Crystal record: Sc2InAlN4 (P2/m)

The starting structure is that of ScN (Fm-3m), with 1/4 of the Sc replaced by Al and 1/4 of the Sc replaced by In in one ordered arrangement.

We optimised the atoms and lattice with plane-wave PBE in VASP, keeping the symmetry. We then ran r2SCAN (VASP) on the result. For comparison we relaxed it with the machine-learned potential PET-OMAD-S.

Computing times, on virtual CPUs of a shared server
Method | k-points | One run
PBE (VASP) | 5×8×5 | 2.9 min on 1 CPU
r2SCAN (VASP) | 5×8×5 | 3.8 min on 2 CPUs
PET-OMAD-S | n/a | under 1 s on 1 CPU
One run is the wall time to compute the 8-atom cell from scratch, at fixed geometry with those k-points, plus any analysis of its bands, orbitals and charges, which differs between methods.

data_Sc2InAlN4
_symmetry_space_group_name_H-M 'P2/m'
_symmetry_Int_Tables_number 10
_cell_length_a 5.405
_cell_length_b 3.188
_cell_length_c 5.519
_cell_angle_alpha 90
_cell_angle_beta 109.54
_cell_angle_gamma 90
loop_
_atom_site_label
_atom_site_fract_x
_atom_site_fract_y
_atom_site_fract_z
N1 0.244 0 0.7352
N2 0.2485 0.5 0.2677
Al1 0 0.5 0.5
Sc1 0.5 0.5 0
Sc2 0.5 0 0.5
In1 0 0 0

Sc has 6 N at 2.19 to 2.32 Å; Al has 6 N at 2.14 to 2.20 Å; In has 6 N at 2.27 to 2.28 Å.

Property | Method and value
Band gap (eV) | PBE gives 1.43, r2SCAN gives 1.84
Formation energy (eV/atom) | PBE gives −1.062, PET-OMAD-S gives −1.247
Volume per atom (Å³) | PBE gives 11.20, PET-OMAD-S gives 10.84
Bulk modulus (GPa) | PET-OMAD-S gives 207
Harmonic-mean electron mass (m_e) | PBE gives 0.514
Highest TO phonon at Γ (cm⁻¹) | PBE gives 661, PET-OMAD-S gives 671

In PBE the gap is indirect; the valence edge is mainly N p; the conduction edge is mainly Sc d.

At 0 K, PBE finds no imaginary vibration at the zone centre.